Relaxed structures: Cs2Li3I5

Films of Cs2Li3I5 with (010) faces were cut to different thicknesses. Each has the bulk's composition, and bare surfaces. The in-plane lattice was held at the bulk's, and all atoms relaxed.

The (010) surface of Cs2Li3I5 (C2/m), 4.7 Å film, relaxed in HSE06:
20
Lattice="15.7212 -0.0633 0 -2.6853 10.7154 0 0 0 15.3264" pbc="T T F"
I -1.343 5.358 5.26
I 1.586 1.732 5.944
I 11.45 8.92 5.944
Li 14.888 2.784 6.014
Li -1.852 7.868 6.014
I 8.422 3.262 7.004
I 4.614 7.39 7.004
Li 0 0 7.43
Cs 4.869 0.166 7.44
Cs 8.167 10.486 7.44
Cs 1.649 5.16 7.886
Li 6.518 5.326 7.896
Cs 11.387 5.492 7.886
I 13.817 2.001 8.323
I -0.781 8.651 8.323
Li 7.351 2.479 9.312
Li 5.684 8.173 9.312
I 4.932 3.594 9.383
I 8.104 7.058 9.383
I 7.861 -0.032 10.066

The (010) surface of Cs2Li3I5 (C2/m), 4.7 Å film, relaxed in PBEsol:
20
Lattice="15.3854 0.0001 0 -2.5856 10.4195 0 0 0 15.3264" pbc="T T F"
I -1.293 5.21 5.178
I 1.614 1.631 6.001
Li 14.56 2.7 5.954
Li -1.76 7.72 5.954
I 11.186 8.788 6.001
I 8.274 3.125 7.003
I 4.526 7.294 7.003
Li 0 0 7.541
Cs 4.816 0.162 7.533
Cs 7.983 10.257 7.533
Cs 1.583 5.047 7.793
Li 6.4 5.21 7.785
Cs 11.216 5.372 7.793
I 13.511 2.085 8.324
I -0.712 8.335 8.324
I 4.786 3.578 9.326
I 8.013 6.841 9.326
Li 7.226 2.51 9.372
Li 5.574 7.909 9.372
I 7.693 0 10.148

The (010) surface of Cs2Li3I5 (C2/m), 4.7 Å film, relaxed in r2SCAN:
20
Lattice="15.655 -0.0201 0 -2.6446 10.6916 0 0 0 15.3264" pbc="T T F"
I -1.322 5.346 5.212
I 1.608 1.713 5.959
Li 14.82 2.799 5.971
Li -1.81 7.873 5.971
I 11.403 8.959 5.959
I 8.419 3.234 7.007
I 4.591 7.437 7.007
Cs 4.897 0.174 7.434
Cs 8.113 10.498 7.434
Li 0 0 7.471
Cs 1.608 5.162 7.893
Li 6.505 5.336 7.855
Cs 11.402 5.51 7.893
I 13.741 2.081 8.319
I -0.731 8.59 8.319
Li 7.34 2.517 9.356
I 4.898 3.623 9.368
I 8.113 7.048 9.368
Li 5.67 8.155 9.356
I 7.827 -0.01 10.115

The (010) surface of Cs2Li3I5 (C2/m), 7.0 Å film, relaxed in HSE06:
30
Lattice="15.7212 -0.0633 0 -2.6853 10.7154 0 0 0 17.6528" pbc="T T F"
I -1.343 5.358 6.246
I 8.537 3.56 6.339
I 4.499 7.092 6.339
Cs 4.868 0.504 6.387
Cs 8.168 10.148 6.387
I 1.286 1.696 6.707
I 11.75 8.956 6.707
Li 14.663 2.758 6.894
Li -1.628 7.894 6.894
Li 6.518 5.326 7.064
Li 0 0 8.826
I 7.861 -0.032 8.826
I 12.948 1.826 8.826
Li 7.848 2.736 8.826
I 5.173 3.499 8.826
Cs 1.775 5.185 8.826
Cs 11.261 5.467 8.826
I 7.863 7.153 8.826
Li 5.188 7.916 8.826
I 0.088 8.826 8.826
Li 6.518 5.326 10.589
Li 14.663 2.758 10.759
Li -1.628 7.894 10.759
I 1.286 1.696 10.945
I 11.75 8.956 10.945
Cs 4.868 0.504 11.266
I 8.537 3.56 11.313
I 4.499 7.092 11.313
Cs 8.168 10.148 11.266
I -1.343 5.358 11.407

The (010) surface of Cs2Li3I5 (C2/m), 7.0 Å film, relaxed in PBEsol:
30
Lattice="15.3854 0.0001 0 -2.5856 10.4195 0 0 0 17.6528" pbc="T T F"
I -1.293 5.21 6.282
Cs 4.834 0.395 6.432
I 8.464 3.472 6.355
I 4.335 6.948 6.355
Cs 7.966 10.024 6.432
I 1.345 1.611 6.742
I 11.455 8.809 6.742
Li 14.353 2.665 6.869
Li -1.553 7.754 6.869
Li 6.4 5.21 7.065
Li 0 0 8.826
I 7.693 0 8.826
I 12.641 1.83 8.826
Li 7.74 2.726 8.826
I 5.074 3.406 8.826
Cs 1.714 5.008 8.826
Cs 11.086 5.411 8.826
I 7.725 7.014 8.826
Li 5.06 7.693 8.826
I 0.159 8.59 8.826
Li 6.4 5.21 10.588
Li 14.353 2.665 10.784
Li -1.553 7.754 10.784
I 1.345 1.611 10.911
I 11.455 8.809 10.911
Cs 4.834 0.395 11.221
Cs 7.966 10.024 11.221
I 8.464 3.472 11.297
I 4.335 6.948 11.297
I -1.293 5.21 11.371

The (010) surface of Cs2Li3I5 (C2/m), 7.0 Å film, relaxed in r2SCAN:
30
Lattice="15.655 -0.0201 0 -2.6446 10.6916 0 0 0 17.6528" pbc="T T F"
I 8.573 3.563 6.336
I -1.322 5.346 6.263
I 4.438 7.109 6.336
Cs 4.883 0.454 6.376
Cs 8.128 10.217 6.376
I 1.311 1.692 6.705
I 11.699 8.979 6.705
Li 14.593 2.769 6.874
Li -1.583 7.903 6.874
Li 6.505 5.336 7.054
Li 0 0 8.826
I 7.827 -0.01 8.826
I 12.863 1.857 8.826
Li 7.853 2.752 8.826
I 5.167 3.493 8.826
Cs 1.767 5.16 8.826
Cs 11.244 5.512 8.826
I 7.843 7.178 8.826
Li 5.157 7.92 8.826
I 0.147 8.814 8.826
Li 6.505 5.336 10.599
Li 14.593 2.769 10.778
Li -1.583 7.903 10.778
I 1.311 1.692 10.948
I 11.699 8.979 10.948
Cs 4.883 0.454 11.277
I 8.573 3.563 11.317
I 4.438 7.109 11.317
Cs 8.128 10.217 11.277
I -1.322 5.346 11.389

The (010) surface of Cs2Li3I5 (C2/m), 9.3 Å film, relaxed in HSE06:
40
Lattice="15.7212 -0.0633 0 -2.6853 10.7154 0 0 0 19.9791" pbc="T T F"
I -1.343 5.358 5.779
I 1.28 1.747 6.333
I 11.756 8.905 6.333
Li 14.625 2.785 6.587
I 8.291 3.482 6.584
I 4.745 7.17 6.584
Li -1.589 7.867 6.587
Cs 5.011 0.872 6.722
Cs 8.025 9.78 6.722
Li 6.518 5.326 7.638
Li 0 0 8.227
Cs 1.799 5.208 8.2
Cs 11.237 5.444 8.2
I 12.998 1.771 8.509
I 0.038 8.881 8.509
I 7.861 -0.032 9.243
Li 7.839 2.72 9.177
Li 5.196 7.932 9.177
I 5.233 3.594 9.425
I 7.803 7.058 9.425
I 1.285 1.732 10.554
I 11.75 8.92 10.554
I -1.343 5.358 10.737
Li 14.4 2.543 10.802
Li -1.364 8.109 10.802
I 9.241 3.492 11.47
I 3.795 7.16 11.47
Cs 4.719 0.118 11.779
Li 6.518 5.326 11.752
Cs 8.317 10.534 11.779
Li 0 0 12.341
Cs 1.507 4.454 13.257
Cs 11.529 6.198 13.257
I 13.949 1.781 13.396
Li 7.614 2.478 13.392
Li 5.422 8.174 13.392
I -0.913 8.871 13.396
I 5.238 3.579 13.646
I 7.798 7.073 13.646
I 7.861 -0.032 14.2

The (010) surface of Cs2Li3I5 (C2/m), 9.3 Å film, relaxed in PBEsol:
40
Lattice="15.3854 0.0001 0 -2.5856 10.4195 0 0 0 19.9791" pbc="T T F"
I -1.293 5.21 5.808
I 1.331 1.664 6.389
I 11.469 8.755 6.389
Li 14.305 2.69 6.565
I 8.16 3.341 6.628
I 4.64 7.078 6.628
Li -1.505 7.73 6.565
Cs 4.998 0.826 6.815
Cs 7.802 9.594 6.815
Li 6.4 5.21 7.64
Cs 1.764 5.06 8.192
Cs 11.036 5.36 8.192
Li 0 0 8.313
I 12.659 1.758 8.509
I 0.141 8.661 8.509
Li 7.712 2.712 9.234
Li 5.087 7.708 9.234
I 7.693 0 9.389
I 5.101 3.537 9.451
I 7.699 6.883 9.451
I 1.299 1.673 10.529
I 11.501 8.747 10.529
I -1.293 5.21 10.59
Li 14.073 2.498 10.745
Li -1.273 7.922 10.745
I 9.126 3.452 11.47
I 3.674 6.968 11.47
Li 6.4 5.21 11.666
Cs 4.636 0.15 11.787
Cs 8.164 10.27 11.787
Li 0 0 12.339
Cs 1.402 4.384 13.164
Cs 11.398 6.036 13.164
I 13.626 1.869 13.351
Li 7.481 2.52 13.414
Li 5.319 7.899 13.414
I -0.826 8.551 13.351
I 5.069 3.545 13.59
I 7.731 6.874 13.59
I 7.693 0 14.171

The (010) surface of Cs2Li3I5 (C2/m), 9.3 Å film, relaxed in r2SCAN:
40
Lattice="15.655 -0.0201 0 -2.6446 10.6916 0 0 0 19.9791" pbc="T T F"
I -1.322 5.346 5.806
I 1.302 1.737 6.34
I 11.708 8.934 6.34
Li 14.551 2.793 6.571
I 8.3 3.464 6.581
I 4.711 7.208 6.581
Li -1.541 7.879 6.571
Cs 5.038 0.839 6.709
Cs 7.972 9.832 6.709
Li 6.505 5.336 7.619
Cs 1.807 5.185 8.232
Cs 11.204 5.486 8.232
Li 0 0 8.252
I 12.894 1.802 8.515
I 0.117 8.87 8.515
Li 7.838 2.735 9.19
Li 5.172 7.937 9.19
I 7.827 -0.01 9.299
I 5.212 3.596 9.419
I 7.798 7.076 9.419
I 1.293 1.74 10.56
I 11.717 8.931 10.56
I -1.322 5.346 10.68
Li 14.322 2.581 10.789
Li -1.311 8.09 10.789
I 9.267 3.514 11.464
I 3.744 7.157 11.464
Cs 4.698 0.151 11.747
Li 6.505 5.336 11.727
Cs 8.312 10.521 11.747
Li 0 0 12.36
Cs 1.467 4.496 13.27
Cs 11.543 6.175 13.27
I 13.86 1.852 13.398
Li 7.609 2.523 13.408
Li 5.402 8.149 13.408
I -0.85 8.82 13.398
I 5.203 3.599 13.639
I 7.807 7.073 13.639
I 7.827 -0.01 14.173
